Computed properties of Ba2Hf3O8 (C2/m)

The starting structure is a calculated one from the Alexandria database (agm005631425).

The geometry is from r2SCAN (VASP, 520 eV cutoff) under symmetry constraints. Single-point runs followed with the hybrid HSE06 (VASP). Values from PBEsol (VASP) follow a separate relaxation.

Computing times, on virtual CPUs of a shared Intel Xeon server
Method | k-points | One run
r2SCAN (VASP) | 4×4×5 | 5.7 min on 2 CPUs
PBEsol (VASP) | 4×4×5 | 5.6 min on 1 CPU
TM (VASP) | 4×4×5 | 4.7 min on 2 CPUs
HSE06 (VASP) | 3×3×3 | 14 min on 16 CPUs
One run is the wall time to compute the 13-atom cell from scratch, at fixed geometry with those k-points, plus any analysis of its bands, orbitals and charges, which differs between methods.

Band gap (eV): r2SCAN gives 4.73, HSE06 gives 5.75, PBEsol gives 4.13
Formation energy (eV/atom): r2SCAN gives −3.688, PBEsol gives −3.463
Volume per atom (Å³): r2SCAN gives 16.27, PBEsol gives 15.99
Mean static permittivity: PBEsol gives 15.5
Bulk modulus (GPa): PBEsol gives 114
Harmonic-mean electron mass (m_e): r2SCAN gives 0.716, PBEsol gives 0.711

In r2SCAN the gap is indirect; the valence edge is mainly O p.

At 0 K, PBEsol finds no imaginary vibration at the zone centre.

The crystal is monoclinic (C2/m). Its primitive cell in fractional coordinates:
a, b, c = 7.072, 7.072, 5.502 Å; α, β, γ = 107.92°, 107.92°, 55.04°
O 0.0902 0.0902 0.4017
O 0.9098 0.9098 0.5983
O 0.3997 0.3997 0.5264
O 0.6003 0.6003 0.4736
O 0.8789 0.3095 0.8853
O 0.1211 0.6905 0.1147
O 0.6905 0.1211 0.1147
O 0.3095 0.8789 0.8853
Ba 0.2811 0.2811 0.8339
Ba 0.7189 0.7189 0.1661
Hf 0 0 0
Hf 0.7385 0.2615 0.5
Hf 0.2615 0.7385 0.5

Ba has 6 O at 2.57 to 2.83 Å; Hf has 6 O at 2.04 to 2.22 Å.